Computed properties of NbW4Ge3Si7 (Cm)

The starting structure is that of WSi2 (I4/mmm), with 3/10 of the Si replaced by Ge and 1/5 of the W replaced by Nb in one ordered arrangement.

The geometry is from PBEsol (420 eV cutoff) under symmetry constraints. Values from the machine-learned potential PET-OMat-S follow a separate relaxation.

Computing times, on virtual CPUs of a shared Intel Xeon (Granite Rapids) server
Method | k-points | One run
PBEsol | 7×6×6 | 5.6 min on 1 CPU
r2SCAN+SOC | 7×6×6 | 11 min on 4 CPUs
PET-OMat-S | n/a | under 1 s on 1 CPU
One run is the wall time to compute the 15-atom cell from scratch, at fixed geometry with those k-points, plus any analysis of its bands, orbitals and charges, which differs between methods.

The density of states is a broadened average over interpolated bands, and can be 20% or more from the value at the Fermi level itself.

The crystal is monoclinic, Cm (No. 8), with a = 20.021 Å, b = 4.586 Å, c = 4.607 Å, β = 96.4°. Its sites are Si 2a (0.9318, 0, 0.467), 2a (0.8675, 0, 0.944), 2a (0.7326, 0, 0.859), 2a (0.6668, 0, 0.334), 2a (0.5328, 0, 0.259), 2a (0.4690, 0, 0.734), 2a (0.1318, 0, 0.065); Ge 2a (0.3353, 0, 0.667), 2a (0.2656, 0, 0.133), 2a (0.0659, 0, 0.532); Nb 2a (0.1991, 0, 0.599); W 2a (0.9981, 0, 0.998), 2a (0.8010, 0, 0.402), 2a (0.5996, 0, 0.803), 2a (0.4032, 0, 0.203).

At 0 K, PET-OMat-S finds no imaginary vibration in a supercell of 60 atoms.

Property | PBEsol | PET-OMat-S
Formation energy (eV/atom) | −0.346 | −0.230
Volume per atom (Å³) | 14.01 | 14.39
Bulk modulus (GPa) | n/a | 192
Density of states within 0.4 eV of E_F (states/eV per atom) | 0.25 | n/a

It has no band gap in PBEsol, and the states at the Fermi level are mainly W d.